Relaxed structures: BiS2

In BiS2, one Bi atom in 12 (site 1 of 2) was replaced by Sb, Te or Pb. All runs used one cell of 36 atoms, in which the atoms and the lattice relaxed.

BiS2 (C2/m), relaxed in rVV10:
{"group": "C2/m", "cell": {"a": 16.058, "b": 4.09, "c": 11.568, "beta": 127.74}, "sites": [["Bi", "4i", 0.104, 0, 0.3833], ["Bi", "4i", 0.204, 0, 0.1066], ["S", "4i", 0.036, 0.5, 0.9483], ["S", "4i", 0.0772, 0.5, 0.5349], ["S", "4i", 0.1548, 0, 0.8392], ["S", "4i", 0.212, 0.5, 0.3472]]}

Sb substituting for Bi (site 1 of 2) in BiS2 (C2/m), 1 in 12, relaxed in r2SCAN+D3(BJ):
36
Lattice="-7.881 -6.0218 -0.0369 -7.881 6.0218 -0.0369 -0.9399 6.0218 -9.1085" pbc="T T T"
S -9.751 1.991 -8.673
S -9.751 6.038 -8.673
S -9.763 10.036 -8.676
Bi -14.246 6.009 -8.255
Bi -6.379 4.015 -8.207
Bi -6.365 8.042 -8.218
S -12.426 4.015 -7.729
S -4.529 6.033 -7.69
S -12.41 8.018 -7.727
S -15.769 4.015 -6.008
S -7.917 2.075 -5.943
S -7.917 5.955 -5.943
Bi -9.842 0.017 -5.64
Bi -9.842 8.012 -5.64
Sb -9.761 4.015 -5.495
S -5.363 -0.005 -4.905
S -13.244 2.012 -4.942
S -5.365 4.015 -4.911
S -11.303 1.999 -4.255
S -3.416 4.015 -4.254
S -11.303 6.03 -4.255
Bi -6.875 -2.007 -3.554
Bi -6.829 1.99 -3.555
Bi -6.829 6.039 -3.555
S -8.801 0.008 -3.235
S -0.92 1.999 -3.198
S -8.817 4.015 -3.208
S -4.32 -2.007 -1.466
S -12.191 -0.009 -1.511
S -4.31 2.016 -1.474
Bi -10.333 -2.007 -0.962
Bi -2.473 0.004 -0.95
Bi -10.354 2.004 -0.987
S -6.969 -4 -0.527
S -6.969 -0.014 -0.527
S -6.982 4.015 -0.533

Sb substituting for Bi (site 1 of 2) in BiS2 (C2/m), 1 in 12, relaxed in rVV10:
36
Lattice="-8.0168 -6.1257 -0.0164 -8.0168 6.1257 -0.0164 -0.9321 6.1257 -9.1665" pbc="T T T"
S -9.896 2.024 -8.712
S -9.896 6.144 -8.712
S -9.909 10.21 -8.717
Bi -6.456 4.084 -8.212
Bi -14.454 6.11 -8.237
Bi -6.437 8.183 -8.221
S -12.591 4.084 -7.72
S -4.565 6.136 -7.705
S -12.582 8.157 -7.721
S -8.036 2.107 -5.984
S -16.023 4.084 -6.024
S -8.036 6.061 -5.984
Bi -10.003 0.015 -5.685
Bi -10.003 8.153 -5.685
Sb -9.921 4.084 -5.533
S -5.451 -0.007 -4.916
S -13.468 2.049 -4.933
S -5.449 4.084 -4.922
S -11.489 2.03 -4.267
S -3.463 4.084 -4.283
S -11.489 6.137 -4.267
Bi -6.983 -2.042 -3.527
Bi -6.935 2.024 -3.535
Bi -6.935 6.144 -3.535
S -8.949 0.009 -3.217
S -0.932 2.033 -3.2
S -8.963 4.084 -3.191
S -4.411 -2.042 -1.486
S -12.415 -0.011 -1.508
S -4.398 2.053 -1.492
Bi -10.518 -2.042 -0.969
Bi -2.525 0.004 -0.981
Bi -10.542 2.038 -0.997
S -7.083 -4.073 -0.501
S -7.083 -0.011 -0.501
S -7.096 4.084 -0.51

Te substituting for Bi (site 1 of 2) in BiS2 (C2/m), 1 in 12, relaxed in r2SCAN+D3(BJ):
36
Lattice="-7.9696 -6.0256 -0.0138 -7.9696 6.0256 -0.0138 -0.9249 6.0256 -8.9771" pbc="T T T"
S -9.866 10.043 -8.55
S -9.834 1.991 -8.517
S -9.834 6.043 -8.517
Bi -14.365 6.017 -8.057
Bi -6.419 4.017 -8.041
Bi -6.395 8.043 -8.043
S -4.563 6.043 -7.56
S -12.533 8.016 -7.573
S -12.523 4.017 -7.547
S -15.966 4.017 -5.902
S -7.912 1.987 -5.837
S -7.912 6.047 -5.837
Bi -9.926 0.031 -5.552
Bi -9.926 8.003 -5.552
Te -9.795 4.017 -5.418
S -5.422 0.039 -4.802
S -13.392 1.97 -4.816
S -5.431 4.017 -4.769
S -11.418 2.092 -4.24
S -3.456 4.017 -4.2
S -11.418 5.942 -4.24
Bi -6.978 -2.009 -3.479
Bi -6.887 1.958 -3.427
Bi -6.887 6.076 -3.427
S -8.884 4.017 -3.202
S -8.913 -0.011 -3.139
S -0.944 2.02 -3.125
S -12.326 -0.01 -1.473
S -4.356 2.018 -1.459
S -4.381 -2.009 -1.439
Bi -2.531 0.011 -0.958
Bi -10.5 1.997 -0.972
Bi -10.462 -2.009 -0.939
S -7.051 -4.007 -0.475
S -7.051 -0.01 -0.475
S -7.093 4.017 -0.527

Te substituting for Bi (site 1 of 2) in BiS2 (C2/m), 1 in 12, relaxed in rVV10:
36
Lattice="-8.0953 -6.1339 0.0056 -8.0953 6.1339 0.0056 -0.9174 6.1339 -9.0607" pbc="T T T"
S -9.968 2.029 -8.58
S -9.968 6.15 -8.58
S -10.001 10.223 -8.617
Bi -6.489 4.089 -8.08
Bi -14.56 6.122 -8.071
Bi -6.465 8.191 -8.077
S -12.676 4.089 -7.566
S -4.599 6.152 -7.603
S -12.694 8.161 -7.598
S -8.033 2.035 -5.894
S -16.2 4.089 -5.934
S -8.033 6.144 -5.894
Bi -10.081 0.026 -5.605
Bi -10.081 8.153 -5.605
Te -9.947 4.089 -5.459
S -5.503 0.032 -4.833
S -13.598 2.012 -4.827
S -5.506 4.089 -4.804
S -11.593 2.102 -4.246
S -3.498 4.089 -4.24
S -11.593 6.076 -4.246
Bi -7.074 -2.045 -3.471
Bi -6.981 1.995 -3.425
Bi -6.981 6.183 -3.425
S -9.012 4.089 -3.188
S -9.043 -0.01 -3.135
S -0.948 2.055 -3.141
S -4.461 -2.045 -1.464
S -12.53 -0.01 -1.473
S -4.435 2.055 -1.478
Bi -2.577 0.013 -0.988
Bi -10.673 2.032 -0.982
Bi -10.627 -2.045 -0.942
S -7.158 -4.085 -0.455
S -7.158 -0.004 -0.455
S -7.199 4.089 -0.51

Pb substituting for Bi (site 1 of 2) in BiS2 (C2/m), 1 in 12, relaxed in r2SCAN+D3(BJ):
36
Lattice="-7.8716 -6.0386 -0.0461 -7.8716 6.0386 -0.0461 -0.9488 6.0386 -9.0877" pbc="T T T"
S -9.753 1.991 -8.657
S -9.753 6.06 -8.657
S -9.738 10.064 -8.645
Bi -6.355 4.026 -8.174
Bi -14.243 6.049 -8.209
Bi -6.371 8.041 -8.163
S -12.424 4.026 -7.719
S -4.523 6.027 -7.67
S -12.394 8.063 -7.716
S -7.82 1.915 -5.966
S -15.751 4.026 -6.002
S -7.82 6.136 -5.966
Pb -9.851 4.026 -5.885
Bi -9.81 0.031 -5.622
Bi -9.81 8.021 -5.622
S -5.343 0.023 -4.869
S -13.215 1.99 -4.915
S -5.398 4.026 -4.881
S -11.281 2.044 -4.274
S -11.281 6.008 -4.274
S -3.461 4.026 -4.224
Bi -6.85 -2.013 -3.554
Bi -6.919 2.05 -3.521
Bi -6.919 6.001 -3.521
S -8.814 -0.017 -3.198
S -0.943 2.03 -3.152
S -8.81 4.026 -3.244
S -4.309 -2.013 -1.463
S -12.174 0.01 -1.508
S -4.302 2.003 -1.461
Bi -10.377 -2.013 -1.01
Bi -2.459 -0.011 -0.962
Bi -10.33 2.024 -1.008
S -6.959 -4.034 -0.517
S -6.959 0.008 -0.517
S -6.94 4.026 -0.495

Pb substituting for Bi (site 1 of 2) in BiS2 (C2/m), 1 in 12, relaxed in rVV10:
36
Lattice="-8.0019 -6.1376 -0.0268 -8.0019 6.1376 -0.0268 -0.9416 6.1376 -9.1703" pbc="T T T"
S -9.898 2.031 -8.721
S -9.898 6.152 -8.721
S -9.878 10.229 -8.706
Bi -6.426 4.092 -8.201
Bi -14.449 6.151 -8.219
Bi -6.448 8.17 -8.192
S -12.597 4.092 -7.748
S -4.555 6.126 -7.711
S -12.557 8.195 -7.738
S -7.923 1.941 -6.016
S -16.002 4.092 -6.033
Pb -9.996 4.092 -5.959
S -7.923 6.243 -6.016
Bi -9.964 0.033 -5.672
Bi -9.964 8.151 -5.672
S -5.416 0.023 -4.897
S -13.418 2.023 -4.923
S -5.478 4.092 -4.902
S -11.452 2.09 -4.293
S -3.505 4.092 -4.26
S -11.452 6.093 -4.293
Bi -6.95 -2.046 -3.545
Bi -7.017 2.082 -3.505
Bi -7.017 6.101 -3.505
S -8.954 -0.015 -3.187
S -0.952 2.061 -3.16
S -8.949 4.092 -3.243
S -4.399 -2.046 -1.481
S -12.398 0.015 -1.512
S -4.396 2.031 -1.486
Bi -10.565 -2.046 -1.03
Bi -2.51 -0.012 -0.995
Bi -10.512 2.058 -1.022
S -7.073 -4.095 -0.496
S -7.073 0.003 -0.496
S -7.053 4.092 -0.473
